Crystal record: Ti4FeCu3 (P4/mmm)

This crystal was built from Ti4FePd3 (P4/mmm) by replacing Pd by Cu.

Method
We optimised the atoms and lattice with plane-wave r2SCAN in VASP, keeping the symmetry. For comparison we relaxed it with PBEsol (VASP).

Computing times, on virtual CPUs of a shared AMD EPYC server
Method | k-points | One run
r2SCAN (VASP) | 12×12×3 | not given
r2SCAN (GPAW) | 12×12×3 | 10 min on 8 CPUs
PBEsol (VASP) | 12×12×3 | not given
One run is the wall time to compute the 8-atom cell from scratch, at fixed geometry with those k-points, plus any analysis of its bands, orbitals and charges, which differs between methods.

r2SCAN tends to overstate a metal's moments. The density of states is a broadened average over interpolated bands, and can be 20% or more from the value at the Fermi level itself. The spins were started parallel, and another order may lie lower.

Properties
Property | Method and value
Formation energy (eV/atom) | PBEsol gives −0.143
Spin moment per atom (μB) | PBEsol gives 0.17
Volume per atom (Å³) | PBEsol gives 13.61
Density of states at E_F (states/eV per atom) | PBEsol gives 1.12

The machine-learned potential SevenNet-0 has no result, as it relaxes the crystal to another structure.

Structure
The crystal is tetragonal (P4/mmm). Its primitive cell in POSCAR format:
Ti4FeCu3
1.0
3.0399 0 0
0 3.0399 0
0 0 12.2393
Ti Fe Cu
4 1 3
Direct
0 0 0.1172
0 0 0.8828
0 0 0.3735
0 0 0.6265
0.5 0.5 0
0.5 0.5 0.5
0.5 0.5 0.2428
0.5 0.5 0.7572